Relaxed structures: Ir5Co9

The amount of Ni in Ir5Co9 was varied, by putting it in place of one Ir atom (site 5 of 5) in cells of 42 and 14 atoms. In each cell the atoms and the lattice relaxed.

Ir5Co9 (P3m1), spin-polarized, relaxed in HSE06 (doubtful):
{"group": "P3m1", "cell": {"a": 2.683, "c": 29.153}, "sites": [["Co", "1a", 0, 0, 0.3929], ["Co", "1a", 0, 0, 0.5312], ["Co", "1a", 0, 0, 0.6767], ["Co", "1a", 0, 0, 0.8228], ["Co", "1c", "2/3", "1/3", 0.0353], ["Co", "1c", "2/3", "1/3", 0.1813], ["Co", "1c", "2/3", "1/3", 0.3269], ["Co", "1c", "2/3", "1/3", 0.4653], ["Co", "1c", "2/3", "1/3", 0.889], ["Ir", "1a", 0, 0, 0.1092], ["Ir", "1a", 0, 0, 0.2514], ["Ir", "1a", 0, 0, 0.9627], ["Ir", "1c", "2/3", "1/3", 0.6067], ["Ir", "1c", "2/3", "1/3", 0.7486]]}

Ni substituting for Ir (site 5 of 5) in Ir5Co9 (P3m1), 6.67% Ni, spin-polarized, relaxed in PBEsol:
{"group": "P31m", "cell": {"a": 4.507, "c": 28.408}, "sites": [["Co", "1a", 0, 0, 0.3949], ["Co", "1a", 0, 0, 0.53], ["Co", "1a", 0, 0, 0.6767], ["Co", "1a", 0, 0, 0.823], ["Co", "2b", "1/3", "2/3", 0.3949], ["Co", "2b", "1/3", "2/3", 0.53], ["Co", "2b", "1/3", "2/3", 0.6766], ["Co", "2b", "1/3", "2/3", 0.8238], ["Co", "3c", 0, 0.6664, 0.181], ["Co", "3c", 0, 0.6667, 0.4628], ["Co", "3c", 0, 0.6669, 0.3278], ["Co", "3c", 0, 0.6691, 0.0348], ["Co", "3c", 0, 0.672, 0.8904], ["Ir", "1a", 0, 0, 0.1079], ["Ir", "1a", 0, 0, 0.2539], ["Ir", "2b", "1/3", "2/3", 0.108], ["Ir", "2b", "1/3", "2/3", 0.2542], ["Ir", "2b", "1/3", "2/3", 0.9627], ["Ir", "3c", 0, 0.6662, 0.7497], ["Ir", "3c", 0, 0.6667, 0.6037], ["Ni", "1a", 0, 0, 0.963]]}

Ni substituting for Ir (site 5 of 5) in Ir5Co9 (P3m1), 20% Ni, spin-polarized, relaxed in PBEsol:
14
Lattice="2.5962 0 0 -1.2981 2.2484 0 0 0 28.1758" pbc="T T T"
Co 1.298 0.749 0.877
Ir 0 0 2.962
Co 1.298 0.749 5.034
Ir 0 0 7.107
Co 1.298 0.749 9.199
Co 0 0 11.111
Co 1.298 0.749 13.041
Co 0 0 14.954
Ir 1.298 0.749 17.047
Co 0 0 19.117
Ir 1.298 0.749 21.188
Co 0 0 23.288
Co 1.298 0.749 25.184
Ni 0 0 27.122
